Crystal record: Mg6Bi3As (Cm)

Mg6Bi3As was modelled from Mg3Bi2 (P-3m1) by replacing 25% of the Bi by As in an ordered pattern.

PBEsol: plane-wave DFT (VASP), gave the structure

Computing times, on virtual CPUs of a shared Intel Xeon server
Method | k-points | One run
PBEsol (VASP) | 6×6×6 | 3.4 min on 2 CPUs
One run is the wall time to compute the 10-atom cell from scratch, at fixed geometry with those k-points, plus any analysis of its bands, orbitals and charges, which differs between methods.

Method | Formation energy (eV/atom) | Volume per atom (Å³)
PBEsol | −0.308 | 25.90

It has no band gap in PBEsol.

At 0 K, PBEsol finds it unstable against strain.

data_Mg6Bi3As
_symmetry_space_group_name_H-M 'Cm'
_symmetry_Int_Tables_number 8
_cell_length_a 16.289
_cell_length_b 4.589
_cell_length_c 7.852
_cell_angle_alpha 90
_cell_angle_beta 118.04
_cell_angle_gamma 90
loop_
_atom_site_label
_atom_site_fract_x
_atom_site_fract_y
_atom_site_fract_z
Mg1 0.3098 0 0.9874
Mg2 0.8129 0 0.4745
Mg3 0.0064 0 0.9818
Mg4 0.5017 0 0.5147
Mg5 0.6792 0 0.9985
Mg6 0.1798 0 0.5285
As1 0.1195 0 0.7905
Bi1 0.6078 0 0.2779
Bi2 0.893 0 0.2192
Bi3 0.3898 0 0.727